Relaxed structures: W2MoSi6

In W2MoSi6, one Si atom in 18 (next to 3 Mo, 5 Si and 2 W) was replaced by Al or As. All runs used one cell of 27 atoms, in which the atoms and the lattice relaxed.

Al substituting for Si (next to 3 Mo, 5 Si and 2 W) in W2MoSi6 (C2/m), 1 in 18, relaxed in PBE (VASP):
27
Lattice="4.2729 -4.8366 0.0168 4.2729 4.8366 0.0168 -3.6853 0 8.9497" pbc="T T T"
Mo 4.244 -1.633 0.032
Mo 0.032 0 0.011
Mo 4.244 1.633 0.032
Si 2.457 -3.224 1.005
Si 2.449 0 1
Si 2.457 3.224 1.005
Si 4.876 -3.225 2.002
Si 4.877 0 1.978
Si 4.876 3.225 2.002
W 3.046 -1.608 3
W -1.23 0 2.986
W 3.046 1.608 3
Si 1.216 -3.228 3.987
Si 1.216 0 3.984
Si 1.216 3.228 3.987
Si 3.643 -3.227 4.996
Si 3.632 0 5.012
Si 3.643 3.227 4.996
W 1.8 -1.636 5.949
W 1.8 1.636 5.949
W -2.447 0 5.971
Si -0.012 -3.228 6.987
Si 0.01 0 6.997
Si -0.012 3.228 6.987
Si 2.41 -3.205 7.977
Al 2.429 0 7.992
Si 2.41 3.205 7.977

As substituting for Si (next to 3 Mo, 5 Si and 2 W) in W2MoSi6 (C2/m), 1 in 18, relaxed in PBE (VASP):
27
Lattice="4.2649 -4.8576 0.008 4.2649 4.8576 0.008 -3.697 0 8.9712" pbc="T T T"
Mo 4.259 -1.621 0.008
Mo 0.009 0 0.007
Mo 4.259 1.621 0.008
Si 2.447 -3.202 1.048
Si 2.439 0 1.006
Si 2.447 3.202 1.048
Si 4.855 -3.245 1.994
Si 4.849 0 2.006
Si 4.855 3.245 1.994
W 3.032 -1.615 3.002
W 7.293 0 2.999
W 3.032 1.615 3.002
Si 1.21 -3.239 3.988
Si 1.211 0 3.991
Si 1.21 3.239 3.988
Si 3.621 -3.236 4.982
Si 3.629 0 4.985
Si 3.621 3.236 4.982
W 1.804 -1.615 5.986
W 6.059 0 5.994
W 1.804 1.615 5.986
Si 0.009 -3.203 6.968
Si -0.074 0 6.969
Si 0.009 3.203 6.968
Si 2.384 -3.247 7.99
As 2.393 0 7.988
Si 2.384 3.247 7.99
